Relaxed structures: ScTaO4

In ScTaO4, every Sc atom was replaced by Al, Y or Lu. Each began in the structure of ScTaO4, and the atoms and the lattice relaxed within its symmetry.

LuTaO4 (P-4m2), held on the lattice of ScTaO4, relaxed in PBEsol (VASP):
{"group": "P-4m2", "cell": {"a": 3.486, "c": 5.147}, "sites": [["Lu", "1a", 0, 0, 0], ["O", "2g", 0, 0.5, 0.2323], ["O", "2g", 0, 0.5, 0.6935], ["Ta", "1c", 0.5, 0.5, 0.5]]}
